CdV2N2O10 (Fdd2)

The starting structure is that of CdV2P2O10 (Fdd2), with P replaced by N.

Method
VASP relaxed the atoms and the lattice in PBE+U, with PBE PAW potentials (N, O, V_pv, Cd), a 520 eV cutoff, Gaussian smearing of 0.05 eV, U = 3.25 eV on V d and 4×4×4 k-points along the computed cell's own vectors. r2SCAN was run once at that geometry, with no U, from the same starting spins. The spins are collinear and spin–orbit coupling is left out, so no moment has an orbital part. An atom's moment is the part within a sphere round it, so the atoms' moments needn't add up to the cell's. In a test, such moments on V to Ni lay typically 0.2 to 0.4 μB from measured ordered moments. In a test, a search of spin orders like the one below ended with antiparallel spins for three in four known antiferromagnets, and with parallel ones for seven in eight ferromagnets.

Computing times, on virtual CPUs of a shared server
Method | k-points | Work | Runs | Total CPU time
PBE+U (VASP) | 4×4×4 | 1 cell of 30 atoms, relaxed | 4 | 4.8 h
r2SCAN (VASP) | 4×4×4 | 1 cell of 30 atoms, fixed geometry | 1 | 2.4 h
A total includes any relaxation, mostly from another method's geometry, and further runs for band edges, spin states, other properties or references, whose cells and meshes can differ.

The PBE+U formation energy is against the pure elements, each relaxed by the same method but with no U on V. It includes the fitted corrections of Wang et al. (2021) that the Materials Project uses: −0.687 eV for each O and −1.700 eV for each V. In a test on known compounds, such values lay typically 0.05 eV per atom from measured enthalpies, and over 0.18 in one case of ten. It doesn't show whether the crystal is stable against other compounds.

Structure
The crystal is orthorhombic (Fdd2). Its 30-atom cell in fractional coordinates:
a, b, c = 8.305, 6.743, 9.453 Å; α, β, γ = 58.9°, 44.04°, 77.06°
N 0.7892 0.1972 0.804
N 0.0405 0.446 0.0528
N 0.1972 0.7892 0.2095
N 0.446 0.0405 0.4608
O 0.6241 0.337 0.8617
O 0.613 0.9001 0.4002
O 0.1632 0.8498 0.3499
O 0.3056 0.998 0.9907
O 0.9812 0.6953 0.3131
O 0.2593 0.5443 0.9444
O 0.66 0.8232 0.676
O 0.3883 0.0727 0.6259
O 0.8232 0.66 0.8408
O 0.998 0.3056 0.7057
O 0.5443 0.2593 0.252
O 0.574 0.4092 0.59
O 0.337 0.6241 0.1773
O 0.0727 0.3883 0.913
O 0.2396 0.9369 0.5547
O 0.4092 0.574 0.4268
O 0.9001 0.613 0.0868
O 0.6953 0.9812 0.0104
O 0.8498 0.1632 0.637
O 0.9369 0.2396 0.2688
V 0.6207 0.1075 0.6353
V 0.6135 0.6147 0.1425
V 0.1075 0.6207 0.6365
V 0.6147 0.6135 0.6293
Cd 0.9962 0.9962 0.0038
Cd 0.2462 0.2462 0.2538

Spin moments in μB, in the same order of atoms:
PBE+U: 0.01 0.01 0.01 0.01 −0.01 −0.01 −0.01 0.00 0.00 0.00 −0.11 −0.01 −0.11 0.00 0.00 −0.11 −0.01 −0.01 0.00 −0.11 −0.01 0.00 −0.01 0.00 1.08 1.08 1.08 1.08 0.01 0.01
r2SCAN: 0.02 0.02 0.02 0.02 −0.01 −0.01 −0.01 0.00 0.00 0.00 −0.14 −0.01 −0.14 0.00 0.00 −0.14 −0.01 −0.01 0.00 −0.14 −0.01 0.00 −0.01 0.00 1.07 1.07 1.07 1.07 0.01 0.01

Results
Property | Method and value
Net spin moment of the 30-atom cell | PBE+U gives 4.00 μB, r2SCAN gives 4.00 μB
Formation energy | PBE+U gives −1.251 eV/atom
Volume | PBE+U gives 10.18 Å³ per atom

In PBE+U the state given has parallel spins, and a gap at the computed k-points. Its spins started with sizes of 3 μB on V. The crystal was first relaxed from a start with parallel spins, and two other patterns of signs were then tried at that geometry. The first state is the one given. The nearest other had antiparallel spins that cancel, and lay within 1 meV per atom of V of it, above or below. So small a difference leaves the true order open. The relaxation kept the symmetry of the atoms and their starting spins. Any distortions of under 0.02 Å were then averaged out.